Relaxed structures: CuNb2Se6

Sheets with different numbers of layers were taken from layered CuNb2Se6, stacked as in the bulk. Each sheet stands free in vacuum, and its atoms and in-plane lattice relaxed.

CuNb2Se6 (C2/m), relaxed in r2SCAN+D3(BJ):
{"group": "C2/m", "cell": {"a": 12.598, "b": 3.386, "c": 10.49, "beta": 118.14}, "sites": [["Cu", "2a", 0, 0, 0], ["Nb", "4i", 0.1805, 0.5, 0.2879], ["Se", "4i", 0.005, 0, 0.2294], ["Se", "4i", 0.1561, 0.5, 0.5349], ["Se", "4i", 0.2154, 0, 0.1244]]}

CuNb2Se6 (C2/m), relaxed in rVV10:
{"group": "C2/m", "cell": {"a": 12.706, "b": 3.434, "c": 10.728, "beta": 118.54}, "sites": [["Cu", "2a", 0, 0, 0], ["Nb", "4i", 0.1814, 0.5, 0.2881], ["Se", "4i", 0.0038, 0, 0.2279], ["Se", "4i", 0.1536, 0.5, 0.5324], ["Se", "4i", 0.2195, 0, 0.1278]]}

CuNb2Se6 (C2/m), relaxed in r2SCAN+D3(BJ)-ATM:
{"group": "C2/m", "cell": {"a": 12.728, "b": 3.392, "c": 10.556, "beta": 118.58}, "sites": [["Cu", "2a", 0, 0, 0], ["Nb", "4i", 0.1805, 0.5, 0.2881], ["Se", "4i", 0.0061, 0, 0.2288], ["Se", "4i", 0.1571, 0.5, 0.5343], ["Se", "4i", 0.2146, 0, 0.1254]]}

A sheet of CuNb2Se6 (C2/m), 1 layer, relaxed in r2SCAN+D3(BJ):
9
Lattice="9.4556 -0.0155 0 -0.603 3.3381 0 0 0 16.9204" pbc="T T F"
Se 1.392 0.252 6.526
Se 4.462 0.806 7.069
Se 6.942 2.977 7.104
Nb 2.39 2.155 7.984
Cu 0 0 8.46
Nb 6.462 1.167 8.937
Se 1.911 0.345 9.816
Se 4.39 2.517 9.852
Se 7.46 3.071 10.394

A sheet of CuNb2Se6 (C2/m), 1 layer, relaxed in rVV10:
9
Lattice="9.5859 -0.0129 0 -0.6103 3.3786 0 0 0 16.9204" pbc="T T F"
Se 1.414 0.255 6.485
Se 4.521 0.817 7.042
Se 7.031 3.014 7.074
Nb 2.415 2.181 7.977
Cu 0 0 8.46
Nb 6.56 1.185 8.944
Se 1.945 0.351 9.847
Se 4.454 2.549 9.878
Se 7.561 3.11 10.436

A sheet of CuNb2Se6 (C2/m), 1 layer, relaxed in r2SCAN+D3(BJ)-ATM:
9
Lattice="9.464 -0.0147 0 -0.6032 3.3393 0 0 0 16.9204" pbc="T T F"
Se 1.395 0.252 6.528
Se 4.466 0.807 7.071
Se 6.948 2.979 7.105
Nb 2.394 2.156 7.984
Cu 0 0 8.46
Nb 6.467 1.168 8.937
Se 1.913 0.345 9.815
Se 4.395 2.518 9.849
Se 7.466 3.073 10.392

A sheet of CuNb2Se6 (C2/m), 2 layers, relaxed in r2SCAN+D3(BJ):
18
Lattice="9.4766 -0.01 0 -0.6023 3.3347 0 0 0 23.2179" pbc="T T F"
Se 1.412 0.255 6.549
Se 4.486 0.81 7.085
Se 6.979 2.982 7.111
Nb 2.415 2.158 8.002
Cu 0.013 0.002 8.477
Nb 6.487 1.172 8.938
Se 1.928 0.348 9.832
Se 4.421 2.52 9.864
Se 7.477 3.072 10.397
Se 0.3 1.776 12.821
Se 6.451 1.165 13.385
Se 3.356 2.328 13.354
Nb 1.892 0.342 14.28
Cu 8.366 1.511 14.74
Nb 5.362 2.69 15.216
Se 3.893 0.703 16.133
Se 0.798 1.866 16.107
Se 6.968 1.259 16.669

A sheet of CuNb2Se6 (C2/m), 2 layers, relaxed in rVV10:
18
Lattice="9.6198 -0.0064 0 -0.6101 3.3777 0 0 0 23.2179" pbc="T T F"
Se 1.386 0.25 6.475
Se 4.505 0.814 7.03
Se 7.025 3.013 7.054
Nb 2.396 2.177 7.961
Cu 8.971 3.364 8.445
Nb 6.543 1.182 8.918
Se 1.912 0.345 9.826
Se 4.439 2.546 9.867
Se 7.537 3.105 10.416
Se 0.359 1.809 12.802
Se 6.594 1.191 13.392
Se 3.457 2.368 13.351
Nb 1.963 0.355 14.3
Cu 8.545 1.544 14.773
Nb 5.5 2.737 15.257
Se 4.001 0.723 16.188
Se 0.871 1.901 16.164
Se 7.12 1.286 16.743

A sheet of CuNb2Se6 (C2/m), 2 layers, relaxed in r2SCAN+D3(BJ)-ATM:
18
Lattice="9.4886 -0.0096 0 -0.603 3.3381 0 0 0 23.2179" pbc="T T F"
Se 1.425 0.257 6.523
Se 4.5 0.813 7.06
Se 6.995 2.987 7.086
Nb 2.427 2.162 7.976
Cu 0.022 0.004 8.45
Nb 6.503 1.175 8.912
Se 1.939 0.35 9.805
Se 4.435 2.525 9.837
Se 7.494 3.077 10.371
Se 0.293 1.776 12.847
Se 6.451 1.165 13.413
Se 3.352 2.329 13.381
Nb 1.887 0.341 14.306
Cu 8.368 1.511 14.768
Nb 5.359 2.692 15.242
Se 0.792 1.866 16.132
Se 3.89 0.703 16.158
Se 6.965 1.258 16.695
